Relaxed structures: CoPt2NiSi2

Hydrostatic pressure was applied to CoPt2NiSi2. The atoms and the lattice relaxed at each pressure.

CoPt2NiSi2 (R3m), unstable to distortion according to a learned potential, relaxed in r2SCAN (VASP):
{"group": "R3m", "cell": {"a": 4.084, "c": 17.746}, "sites": [["Co", "3a", 0, 0, 0.512], ["Ni", "3a", 0, 0, 0.997], ["Pt", "3a", 0, 0, 0.3702], ["Pt", "3a", 0, 0, 0.856], ["Si", "3a", 0, 0, 0.1268], ["Si", "3a", 0, 0, 0.638]]}

CoPt2NiSi2 (R3m), unstable to distortion according to a learned potential, relaxed in PBEsol (GPAW):
{"group": "R3m", "cell": {"a": 4.071, "c": 17.74}, "sites": [["Co", "3a", 0, 0, 0.5115], ["Ni", "3a", 0, 0, 0.9966], ["Pt", "3a", 0, 0, 0.3708], ["Pt", "3a", 0, 0, 0.8569], ["Si", "3a", 0, 0, 0.1264], ["Si", "3a", 0, 0, 0.6379]]}

CoPt2NiSi2 (R3m), at 3 GPa, relaxed in r2SCAN (VASP):
{"group": "R3m", "cell": {"a": 4.066, "c": 17.633}, "sites": [["Co", "3a", 0, 0, 0.5121], ["Ni", "3a", 0, 0, 0.9968], ["Pt", "3a", 0, 0, 0.3702], ["Pt", "3a", 0, 0, 0.8559], ["Si", "3a", 0, 0, 0.1267], ["Si", "3a", 0, 0, 0.6382]]}

CoPt2NiSi2 (R3m), at 3 GPa, relaxed in PBEsol (GPAW):
{"group": "R3m", "cell": {"a": 4.054, "c": 17.618}, "sites": [["Co", "3a", 0, 0, 0.5116], ["Ni", "3a", 0, 0, 0.9964], ["Pt", "3a", 0, 0, 0.3707], ["Pt", "3a", 0, 0, 0.8566], ["Si", "3a", 0, 0, 0.1265], ["Si", "3a", 0, 0, 0.6382]]}

CoPt2NiSi2 (R3m), at 6 GPa, relaxed in r2SCAN (VASP):
{"group": "R3m", "cell": {"a": 4.05, "c": 17.525}, "sites": [["Co", "3a", 0, 0, 0.4878], ["Ni", "3a", 0, 0, 0.0034], ["Pt", "3a", 0, 0, 0.1443], ["Pt", "3a", 0, 0, 0.6298], ["Si", "3a", 0, 0, 0.3615], ["Si", "3a", 0, 0, 0.8733]]}

CoPt2NiSi2 (R3m), at 6 GPa, relaxed in PBEsol (GPAW):
{"group": "R3m", "cell": {"a": 4.039, "c": 17.502}, "sites": [["Co", "3a", 0, 0, 0.5117], ["Ni", "3a", 0, 0, 0.9962], ["Pt", "3a", 0, 0, 0.3706], ["Pt", "3a", 0, 0, 0.8563], ["Si", "3a", 0, 0, 0.1265], ["Si", "3a", 0, 0, 0.6386]]}

CoPt2NiSi2 (R3m), at 12 GPa, relaxed in r2SCAN (VASP):
{"group": "R3m", "cell": {"a": 4.021, "c": 17.327}, "sites": [["Co", "3a", 0, 0, 0.5125], ["Ni", "3a", 0, 0, 0.9962], ["Pt", "3a", 0, 0, 0.3703], ["Pt", "3a", 0, 0, 0.8553], ["Si", "3a", 0, 0, 0.1267], ["Si", "3a", 0, 0, 0.6391]]}

CoPt2NiSi2 (R3m), at 12 GPa, relaxed in PBEsol (GPAW):
{"group": "R3m", "cell": {"a": 4.013, "c": 17.287}, "sites": [["Co", "3a", 0, 0, 0.512], ["Ni", "3a", 0, 0, 0.9959], ["Pt", "3a", 0, 0, 0.3705], ["Pt", "3a", 0, 0, 0.8557], ["Si", "3a", 0, 0, 0.1266], ["Si", "3a", 0, 0, 0.6393]]}
